Relaxed structures: Sr4AuGa

Films of Sr4AuGa with (110) faces were cut to different thicknesses. Each has the bulk's composition, and bare surfaces. The in-plane lattice was held at the bulk's, and all atoms relaxed.

The (110) surface of Sr4AuGa (P4/mmm), 5.4 Å film, relaxed in r2SCAN (VASP):
12
Lattice="14.6097 0 0 0 5.5043 0 0 0 15.7174" pbc="T T F"
Sr 1.899 0 6.426
Sr 12.711 0 6.426
Sr 5.325 2.752 6.405
Sr 9.285 2.752 6.405
Ga 7.305 0 6.815
Au 0 2.752 6.826
Au 0 0 8.891
Ga 7.305 2.752 8.902
Sr 5.325 0 9.312
Sr 9.285 0 9.312
Sr 1.899 2.752 9.292
Sr 12.711 2.752 9.292

The (110) surface of Sr4AuGa (P4/mmm), 5.4 Å film, relaxed in PBEsol (GPAW):
12
Lattice="14.2522 0 0 0 5.4419 0 0 0 15.7174" pbc="T T F"
Sr 1.873 0 6.427
Sr 12.38 0 6.427
Sr 5.176 2.721 6.412
Sr 9.076 2.721 6.412
Ga 7.126 0 6.854
Au 0 2.721 6.865
Au 0 0 8.852
Ga 7.126 2.721 8.863
Sr 5.176 0 9.305
Sr 9.076 0 9.305
Sr 1.873 2.721 9.291
Sr 12.38 2.721 9.291

The (110) surface of Sr4AuGa (P4/mmm), 8.2 Å film, relaxed in r2SCAN (VASP):
18
Lattice="14.6097 0 0 0 5.5043 0 0 0 18.4347" pbc="T T F"
Sr 5.434 2.752 6.421
Sr 9.176 2.752 6.421
Sr 1.871 0 6.478
Sr 12.738 0 6.478
Ga 7.305 0 6.569
Au 0 2.752 6.698
Au 0 0 9.217
Sr 5.385 0 9.217
Sr 9.225 0 9.217
Sr 1.89 2.752 9.217
Ga 7.305 2.752 9.217
Sr 12.719 2.752 9.217
Au 0 2.752 11.737
Ga 7.305 0 11.866
Sr 1.871 0 11.957
Sr 12.738 0 11.957
Sr 5.434 2.752 12.014
Sr 9.176 2.752 12.014

The (110) surface of Sr4AuGa (P4/mmm), 8.2 Å film, relaxed in PBEsol (GPAW):
18
Lattice="14.2522 0 0 0 5.4419 0 0 0 18.4347" pbc="T T F"
Sr 1.835 0 6.501
Sr 12.417 0 6.501
Sr 5.274 2.721 6.456
Sr 8.978 2.721 6.456
Ga 7.126 0 6.632
Au 0 2.721 6.743
Au 0 0 9.217
Sr 5.205 0 9.217
Sr 9.048 0 9.217
Sr 1.872 2.721 9.217
Ga 7.126 2.721 9.217
Sr 12.38 2.721 9.217
Au 0 2.721 11.691
Ga 7.126 0 11.803
Sr 1.835 0 11.934
Sr 12.417 0 11.934
Sr 5.274 2.721 11.979
Sr 8.978 2.721 11.979

The (110) surface of Sr4AuGa (P4/mmm), 10.9 Å film, relaxed in r2SCAN (VASP):
24
Lattice="14.6097 0 0 0 5.5043 0 0 0 21.1521" pbc="T T F"
Sr 5.349 2.752 6.38
Sr 9.26 2.752 6.38
Sr 1.853 0 6.468
Sr 12.756 0 6.468
Ga 7.305 0 6.658
Au 0 2.752 6.702
Ga 7.305 2.752 8.983
Au 0 0 9.11
Sr 5.372 0 9.245
Sr 9.238 0 9.245
Sr 1.837 2.752 9.25
Sr 12.772 2.752 9.25
Sr 1.837 0 11.902
Sr 12.772 0 11.902
Sr 5.372 2.752 11.907
Sr 9.238 2.752 11.907
Au 0 2.752 12.042
Ga 7.305 0 12.17
Au 0 0 14.45
Ga 7.305 2.752 14.494
Sr 1.853 2.752 14.684
Sr 12.756 2.752 14.684
Sr 5.349 0 14.772
Sr 9.26 0 14.772
